Relaxed structures: TiNbGe4

Films of TiNbGe4 with (110) faces were cut to different thicknesses. Each has the bulk's composition, and bare surfaces. Indices refer to the conventional cell of the ordered crystal (F222). The in-plane lattice was held at the bulk's, and all atoms relaxed.

TiNbGe4 (F222), relaxed in PBEsol:
{"group": "F222", "cell": {"a": 4.987, "b": 8.574, "c": 8.808}, "sites": [["Ge", "8f", 0, 0.1658, 0], ["Ge", "8i", 0.25, 0.0887, 0.25], ["Nb", "4b", 0, 0, 0.5], ["Ti", "4d", 0.25, 0.25, 0.75]]}

The (110) surface of TiNbGe4 (F222), 4.3 Å film, relaxed in PBEsol:
12
Lattice="4.9598 0 0 0 8.8084 0 0 0 16.5837" pbc="T T F"
Ge 4.361 7.341 6.45
Ge 0.909 0.945 6.973
Ge 2.858 4.929 6.975
Ti 4.361 2.935 7.494
Nb 1.881 7.34 7.625
Ge 3.287 0.733 8.293
Ge 0.474 5.138 8.29
Nb 1.88 2.936 8.959
Ti 4.36 7.339 9.089
Ge 0.904 0.524 9.609
Ge 2.852 5.349 9.611
Ge 4.36 2.937 10.134

The (110) surface of TiNbGe4 (F222), 6.5 Å film, relaxed in PBEsol:
18
Lattice="4.9598 0 0 0 8.8084 0 0 0 18.7392" pbc="T T F"
Ge 2.652 4.275 6.339
Ge 0.129 6.757 6.302
Ge 1.277 2.578 7.724
Ge 3.743 8.43 7.716
Ge 2.209 6.453 7.823
Ge 4.767 4.56 7.864
Nb 1.249 0.109 8.32
Ti 3.712 2.066 8.317
Nb 2.508 4.444 9.37
Ti 0.028 6.579 9.37
Nb 3.766 0.109 10.419
Ti 1.303 2.066 10.422
Ge 0.248 4.56 10.875
Ge 2.807 6.453 10.916
Ge 3.738 2.578 11.016
Ge 1.272 8.43 11.023
Ge 2.363 4.275 12.4
Ge 4.886 6.757 12.437

The (110) surface of TiNbGe4 (F222), 8.6 Å film, relaxed in PBEsol:
24
Lattice="4.9598 0 0 0 8.8084 0 0 0 20.8947" pbc="T T F"
Ge 2.248 4.15 6.585
Ge 4.652 6.859 6.596
Ti 3.724 2.178 7.349
Nb 1.237 8.801 7.358
Ge 4.804 4.537 7.814
Ge 2.32 6.47 7.814
Ge 1.226 2.305 8.437
Ge 3.726 8.742 8.509
Ti 0.007 6.599 9.445
Nb 2.479 4.409 9.453
Ge 3.788 2.209 10.045
Ge 1.286 8.804 10.054
Ge 0.023 4.4 10.84
Ge 2.481 6.614 10.85
Nb 3.79 0.005 11.441
Ti 1.302 2.194 11.449
Ge 2.543 4.338 12.385
Ge 0.083 6.709 12.458
Ge 1.465 0.133 13.081
Ge 3.949 2.066 13.081
Nb 0.072 4.397 13.537
Ti 2.545 6.582 13.546
Ge 1.616 2.455 14.299
Ge 4.021 8.554 14.309
